YPdAsO (P4/nmm)

This crystal was modelled from YIrAsO (P4/nmm) by replacing Ir by Pd.

How was it computed?
We optimised the atoms and lattice with plane-wave r2SCAN in our DFT code, keeping the symmetry. For comparison we relaxed it with the hybrid HSE06 (our DFT code), PBEsol (our DFT code) and the machine-learned potential PET-OMAD-S.

Computing times, on virtual CPUs of a shared AMD EPYC server
Method | k-points | One run
r2SCAN (our DFT code) | 10×10×5 | 67 s on 1 CPU
r2SCAN (VASP) | 10×10×5 | not given
PBEsol (our DFT code) | 10×10×5 | 32 s on 1 CPU
r2SCAN (our DFT code, second run) | 10×10×5 | 51 s on 1 CPU
HSE06 (our DFT code) | 8×8×4 | 53 s on 6 CPUs
HSE03 (our DFT code) | 8×8×4 | 52 s on 6 CPUs
PET-OMAD-S | n/a | under 1 s on 1 CPU
PBEsol+DMFT (w2dynamics) | 8×8×4 | not given
One run is the wall time to compute the 8-atom cell from scratch, at fixed geometry with those k-points, plus any analysis of its bands, orbitals and charges, which differs between methods. DMFT's k-points and times are for primitive cells, which can have fewer atoms, and one run covers its bands and all the iterations of its loop.

A machine-learned potential finds that this structure, once disturbed, distorts and gains at least 12 meV per atom. HSE06 tends to make a metal's bands too wide and its moments too large, so a GGA is often nearer to measurement. The density of states is a broadened average over interpolated bands, and can be 20% or more from the value at the Fermi level itself.

Where are the atoms?
{"space_group": "P4/nmm (No. 129, origin choice 1)", "abc_angstrom": [4.077, 4.077, 8.073], "angles": [90, 90, 90], "sites": [["O", "2b", 0, 0, 0.5], ["As", "2c", 0, 0.5, 0.1747], ["Y", "2c", 0.5, 0, 0.3733], ["Pd", "2a", 0, 0, 0]]}

What does the calculation predict?
Property | r2SCAN | HSE06 | PBEsol | PET-OMAD-S
Formation energy (eV/atom) | −2.008 | −1.972 | −1.886 | n/a
Volume per atom (Å³) | 16.78 | 16.68 | 16.23 | 16.32
Bulk modulus (GPa) | n/a | n/a | 103 | 100
Density of states at E_F (states/eV per atom) | 0.38 | 0.29 | 0.39 | n/a
Shear modulus (GPa) | n/a | n/a | 37 | 27
Debye temperature from elasticity (K) | n/a | n/a | 297 | 253
Highest phonon at Γ (cm⁻¹) | n/a | n/a | 442 | 434

It has no band gap in r2SCAN, and the states at the Fermi level are mainly As p and Pd d. It has none in HSE06 or HSE03 either. Dynamical mean-field theory (PBEsol+DMFT in w2dynamics; U = 5.2 eV and J = 0.7 eV on Pd d; a static U of 2 eV on As p and 8 eV on O p) describes the paramagnet at 600 K. Such results depend on U and J, and some true Mott insulators stay metals. The paramagnet is a Fermi liquid. It has a mass enhancement of 1.0 and no large unscreened d moment.

What is known of its stability?
At 0 K, PBEsol finds no imaginary vibration at the zone centre.